Crystal record: Ti5VIr6 (Immm)

The starting structure is a calculated one from the Alexandria database (agm006067362).

How was it computed?
We optimised the atoms and lattice with plane-wave r2SCAN in VASP, keeping the symmetry. For comparison we relaxed it with PBEsol (VASP) and the machine-learned potential PET-OMat-S.

Computing times, on virtual CPUs of a shared Intel Xeon server
Method | k-points | One run
r2SCAN (VASP) | 8×8×8 | not given
r2SCAN (GPAW) | 8×8×8 | 17 min on 8 CPUs
PBEsol (VASP) | 8×8×8 | not given
MS1 (VASP) | 8×8×8 | not given
PET-OMat-S | n/a | under 1 s on 1 CPU
One run is the wall time to compute the 12-atom cell from scratch, at fixed geometry with those k-points, plus any analysis of its bands, orbitals and charges, which differs between methods.

The density of states is a broadened average over interpolated bands, and can be 20% or more from the value at the Fermi level itself.

Where are the atoms?
The crystal is orthorhombic (Immm). Its primitive cell in extended XYZ format, in Å:
12
Lattice="-4.1482 0 0 0 6.9688 0 2.0741 -3.4844 -6.1082" pbc="T T T"
Ti 0 0 0
Ti -2.074 3.484 -1.731
Ti 0 0 -4.377
Ti 0 3.484 -3.868
Ti -2.074 0 -2.241
V 0 3.484 0
Ir -2.074 5.438 0
Ir -2.074 1.531 0
Ir -2.074 -1.859 -4.071
Ir 0 5.343 -2.037
Ir -2.074 1.859 -4.071
Ir 0 1.625 -2.037

What is known of its stability?
At 0 K, PET-OMat-S finds no imaginary vibration in a supercell of 24 atoms.

What does the calculation predict?
Property | Method and value
Formation energy (eV/atom) | r2SCAN gives −0.927, PBEsol gives −0.828, PET-OMat-S gives −0.827
Volume per atom (Å³) | r2SCAN gives 14.71, PBEsol gives 14.40, PET-OMat-S gives 14.90
Bulk modulus (GPa) | PET-OMat-S gives 223
Density of states within 0.4 eV of E_F (states/eV per atom) | r2SCAN gives 0.62, PBEsol gives 0.67

It has no band gap in r2SCAN, and the states at the Fermi level are mainly Ti d, V d and Ir d.